Relaxed structures: SnGeSeTe

Sheets with different numbers of (001) layers were taken from layered SnGeSeTe, stacked as in the bulk. Indices refer to the conventional cell of the ordered crystal (Pm). Each sheet stands free in vacuum, and its atoms and in-plane lattice relaxed.

SnGeSeTe (Pm), relaxed in LDA (CP2K):
{"group": "Pm", "cell": {"a": 4.527, "b": 4.088, "c": 11.307, "beta": 90.57}, "sites": [["Ge", "1a", 0.6238, 0, 0.3734], ["Ge", "1a", 0.9003, 0, 0.8866], ["Se", "1a", 0.5139, 0, 0.1558], ["Se", "1b", 0.9815, 0.5, 0.3594], ["Sn", "1b", 0.111, 0.5, 0.1199], ["Sn", "1b", 0.404, 0.5, 0.5943], ["Te", "1a", 0.9694, 0, 0.647], ["Te", "1b", 0.4961, 0.5, 0.8636]]}

A sheet of SnGeSeTe (Pm), 1 layer, relaxed in LDA (CP2K):
8
Lattice="4.4208 0 0 0 4.1474 0 0 0 21.9681" pbc="T T F"
Te 4.402 0 6.799
Sn 2.032 2.074 6.895
Ge 4.149 0 9.529
Te 2.272 2.074 9.749
Sn 0.281 2.074 12.728
Se 2.167 0 12.89
Ge 2.561 0 15.352
Se 4.24 2.074 15.364

A sheet of SnGeSeTe (Pm), 2 layers, relaxed in LDA (CP2K):
16
Lattice="4.5061 0 0 0 4.1073 0 0 0 33.5681" pbc="T T F"
Sn 2.048 2.054 7.005
Te 4.496 0 7.075
Ge 4.196 0 9.801
Te 2.317 2.054 9.869
Sn 0.377 2.054 12.747
Se 2.211 0 13.087
Se 4.334 2.054 15.385
Ge 2.71 0 15.576
Sn 1.79 2.054 18.1
Te 4.308 0 18.619
Te 2.107 2.054 21.052
Ge 3.928 0 21.359
Sn 0.291 2.054 24.056
Se 2.161 0 24.259
Ge 2.609 0 26.718
Se 4.282 2.054 26.703
